Relaxed structures: Sc4SbTe4

A uniaxial stress strained Sc4SbTe4 along [001]. Positive strain is tensile. Indices refer to the conventional cell of the ordered crystal (C2/m). The atoms and the rest of the lattice relaxed, so that the only stress is the imposed one.

Sc4SbTe4 (C2/m), relaxed in N12 (VASP):
{"group": "C2/m", "cell": {"a": 13.518, "b": 4.026, "c": 9.961, "beta": 120.24}, "sites": [["Sb", "2a", 0, 0, 0], ["Sc", "4i", 0.1016, 0.5, 0.9061], ["Sc", "4i", 0.1973, 0, 0.3051], ["Te", "4i", 0.0957, 0.5, 0.4018], ["Te", "4i", 0.1943, 0, 0.7904]]}

Sc4SbTe4 (C2/m), relaxed in r2SCAN+D3(BJ)-ATM (our DFT code):
{"group": "C2/m", "cell": {"a": 13.718, "b": 4.115, "c": 10.118, "beta": 119.98}, "sites": [["Sb", "2a", 0, 0, 0], ["Sc", "4i", 0.0978, 0.5, 0.9013], ["Sc", "4i", 0.1984, 0, 0.304], ["Te", "4i", 0.0988, 0.5, 0.4015], ["Te", "4i", 0.1977, 0, 0.7968]]}

Sc4SbTe4 (C2/m), relaxed in LDA (SIESTA):
{"group": "C2/m", "cell": {"a": 13.418, "b": 4.026, "c": 9.891, "beta": 119.92}, "sites": [["Sb", "2a", 0, 0, 0], ["Sc", "4i", 0.1008, 0.5, 0.9041], ["Sc", "4i", 0.1967, 0, 0.3057], ["Te", "4i", 0.0948, 0.5, 0.4044], ["Te", "4i", 0.195, 0, 0.7906]]}

Sc4SbTe4 (C2/m), -1% uniaxial strain along [001], relaxed in N12 (VASP):
{"group": "C2/m", "cell": {"a": 13.506, "b": 4.038, "c": 9.862, "beta": 119.9}, "sites": [["Sb", "2a", 0, 0, 0], ["Sc", "4i", 0.1017, 0.5, 0.9061], ["Sc", "4i", 0.1972, 0, 0.3054], ["Te", "4i", 0.0954, 0.5, 0.4025], ["Te", "4i", 0.1944, 0, 0.7901]]}

Sc4SbTe4 (C2/m), -1% uniaxial strain along [001], relaxed in r2SCAN+D3(BJ)-ATM (our DFT code):
{"group": "C2/m", "cell": {"a": 13.709, "b": 4.125, "c": 10.016, "beta": 119.62}, "sites": [["Sb", "2a", 0, 0, 0], ["Sc", "4i", 0.0978, 0.5, 0.9009], ["Sc", "4i", 0.198, 0, 0.3043], ["Te", "4i", 0.0985, 0.5, 0.4026], ["Te", "4i", 0.1981, 0, 0.7967]]}

Sc4SbTe4 (C2/m), -1% uniaxial strain along [001], relaxed in LDA (SIESTA):
{"group": "C2/m", "cell": {"a": 13.408, "b": 4.038, "c": 9.792, "beta": 119.56}, "sites": [["Sb", "2a", 0, 0, 0], ["Sc", "4i", 0.1009, 0.5, 0.9039], ["Sc", "4i", 0.1965, 0, 0.306], ["Te", "4i", 0.0945, 0.5, 0.4052], ["Te", "4i", 0.1954, 0, 0.7904]]}

Sc4SbTe4 (C2/m), -2% uniaxial strain along [001], relaxed in N12 (VASP):
{"group": "C2/m", "cell": {"a": 13.496, "b": 4.051, "c": 9.762, "beta": 119.55}, "sites": [["Sb", "2a", 0, 0, 0], ["Sc", "4i", 0.1018, 0.5, 0.9061], ["Sc", "4i", 0.1972, 0, 0.3057], ["Te", "4i", 0.0951, 0.5, 0.4032], ["Te", "4i", 0.1945, 0, 0.7898]]}

Sc4SbTe4 (C2/m), -2% uniaxial strain along [001], relaxed in r2SCAN+D3(BJ)-ATM (our DFT code):
{"group": "C2/m", "cell": {"a": 13.7, "b": 4.136, "c": 9.915, "beta": 119.27}, "sites": [["Sb", "2a", 0, 0, 0], ["Sc", "4i", 0.0978, 0.5, 0.9005], ["Sc", "4i", 0.1976, 0, 0.3045], ["Te", "4i", 0.0982, 0.5, 0.4037], ["Te", "4i", 0.1986, 0, 0.7966]]}

Sc4SbTe4 (C2/m), -2% uniaxial strain along [001], relaxed in LDA (SIESTA):
{"group": "C2/m", "cell": {"a": 13.4, "b": 4.051, "c": 9.693, "beta": 119.2}, "sites": [["Sb", "2a", 0, 0, 0], ["Sc", "4i", 0.1009, 0.5, 0.9038], ["Sc", "4i", 0.1963, 0, 0.3062], ["Te", "4i", 0.0943, 0.5, 0.406], ["Te", "4i", 0.1957, 0, 0.7903]]}

Sc4SbTe4 (C2/m), -3% uniaxial strain along [001], relaxed in r2SCAN (our DFT code):
{"group": "C2/m", "cell": {"a": 13.786, "b": 4.17, "c": 9.883, "beta": 118.97}, "sites": [["Sb", "2a", 0, 0, 0], ["Sc", "4i", 0.097, 0.5, 0.8995], ["Sc", "4i", 0.1977, 0, 0.3041], ["Te", "4i", 0.0993, 0.5, 0.4038], ["Te", "4i", 0.1998, 0, 0.7984]]}

Sc4SbTe4 (C2/m), -3% uniaxial strain along [001], relaxed in PBEsol (our DFT code):
{"group": "C2/m", "cell": {"a": 13.549, "b": 4.102, "c": 9.705, "beta": 118.93}, "sites": [["Sb", "2a", 0, 0, 0], ["Sc", "4i", 0.0998, 0.5, 0.9022], ["Sc", "4i", 0.1971, 0, 0.3059], ["Te", "4i", 0.0957, 0.5, 0.4056], ["Te", "4i", 0.1969, 0, 0.7925]]}

Sc4SbTe4 (C2/m), -3% uniaxial strain along [001], relaxed in N12 (VASP):
{"group": "C2/m", "cell": {"a": 13.488, "b": 4.065, "c": 9.663, "beta": 119.2}, "sites": [["Sb", "2a", 0, 0, 0], ["Sc", "4i", 0.1019, 0.5, 0.9061], ["Sc", "4i", 0.1972, 0, 0.306], ["Te", "4i", 0.0949, 0.5, 0.4037], ["Te", "4i", 0.1946, 0, 0.7896]]}

Sc4SbTe4 (C2/m), -3% uniaxial strain along [001], relaxed in r2SCAN+D3(BJ)-ATM (our DFT code):
{"group": "C2/m", "cell": {"a": 13.693, "b": 4.148, "c": 9.814, "beta": 118.91}, "sites": [["Sb", "2a", 0, 0, 0], ["Sc", "4i", 0.0977, 0.5, 0.9], ["Sc", "4i", 0.1973, 0, 0.3047], ["Te", "4i", 0.098, 0.5, 0.4047], ["Te", "4i", 0.1991, 0, 0.7967]]}

Sc4SbTe4 (C2/m), -3% uniaxial strain along [001], relaxed in HSE06 (our DFT code):
{"group": "C2/m", "cell": {"a": 13.727, "b": 4.152, "c": 9.846, "beta": 119.02}, "sites": [["Sb", "2a", 0, 0, 0], ["Sc", "4i", 0.0975, 0.5, 0.9002], ["Sc", "4i", 0.1975, 0, 0.3044], ["Te", "4i", 0.0987, 0.5, 0.4042], ["Te", "4i", 0.1992, 0, 0.7974]]}

Sc4SbTe4 (C2/m), -3% uniaxial strain along [001], relaxed in LDA (SIESTA):
{"group": "C2/m", "cell": {"a": 13.395, "b": 4.065, "c": 9.594, "beta": 118.85}, "sites": [["Sb", "2a", 0, 0, 0], ["Sc", "4i", 0.1008, 0.5, 0.9036], ["Sc", "4i", 0.1962, 0, 0.3063], ["Te", "4i", 0.0942, 0.5, 0.4067], ["Te", "4i", 0.196, 0, 0.7903]]}

Sc4SbTe4 (C2/m), -3% uniaxial strain along [001], other dimensions held, relaxed in r2SCAN (our DFT code):
{"group": "C2/m", "cell": {"a": 13.712, "b": 4.139, "c": 9.883, "beta": 119.3}, "sites": [["Sb", "2a", 0, 0, 0], ["Sc", "4i", 0.0979, 0.5, 0.9005], ["Sc", "4i", 0.1976, 0, 0.3045], ["Te", "4i", 0.0982, 0.5, 0.4038], ["Te", "4i", 0.1984, 0, 0.7963]]}

Sc4SbTe4 (C2/m), -3% uniaxial strain along [001], other dimensions held, relaxed in PBEsol (our DFT code):
{"group": "C2/m", "cell": {"a": 13.474, "b": 4.066, "c": 9.705, "beta": 119.25}, "sites": [["Sb", "2a", 0, 0, 0], ["Sc", "4i", 0.101, 0.5, 0.9034], ["Sc", "4i", 0.1969, 0, 0.3064], ["Te", "4i", 0.0944, 0.5, 0.4056], ["Te", "4i", 0.1954, 0, 0.79]]}

Sc4SbTe4 (C2/m), -3% uniaxial strain along [001], other dimensions held, relaxed in N12 (VASP):
{"group": "C2/m", "cell": {"a": 13.417, "b": 4.026, "c": 9.663, "beta": 119.5}, "sites": [["Sb", "2a", 0, 0, 0], ["Sc", "4i", 0.103, 0.5, 0.9071], ["Sc", "4i", 0.197, 0, 0.3065], ["Te", "4i", 0.0936, 0.5, 0.4039], ["Te", "4i", 0.1934, 0, 0.7873]]}

Sc4SbTe4 (C2/m), -3% uniaxial strain along [001], other dimensions held, relaxed in r2SCAN+D3(BJ)-ATM (our DFT code):
{"group": "C2/m", "cell": {"a": 13.616, "b": 4.115, "c": 9.814, "beta": 119.22}, "sites": [["Sb", "2a", 0, 0, 0], ["Sc", "4i", 0.0986, 0.5, 0.901], ["Sc", "4i", 0.1972, 0, 0.3051], ["Te", "4i", 0.0969, 0.5, 0.4048], ["Te", "4i", 0.1978, 0, 0.7946]]}

Sc4SbTe4 (C2/m), -3% uniaxial strain along [001], other dimensions held, relaxed in HSE06 (our DFT code):
{"group": "C2/m", "cell": {"a": 13.657, "b": 4.12, "c": 9.846, "beta": 119.36}, "sites": [["Sb", "2a", 0, 0, 0], ["Sc", "4i", 0.0985, 0.5, 0.9013], ["Sc", "4i", 0.1974, 0, 0.3049], ["Te", "4i", 0.0976, 0.5, 0.4042], ["Te", "4i", 0.1978, 0, 0.7951]]}

Sc4SbTe4 (C2/m), -3% uniaxial strain along [001], other dimensions held, relaxed in LDA (SIESTA):
{"group": "C2/m", "cell": {"a": 13.319, "b": 4.026, "c": 9.594, "beta": 119.17}, "sites": [["Sb", "2a", 0, 0, 0], ["Sc", "4i", 0.102, 0.5, 0.9048], ["Sc", "4i", 0.196, 0, 0.3068], ["Te", "4i", 0.0929, 0.5, 0.4067], ["Te", "4i", 0.1945, 0, 0.788]]}
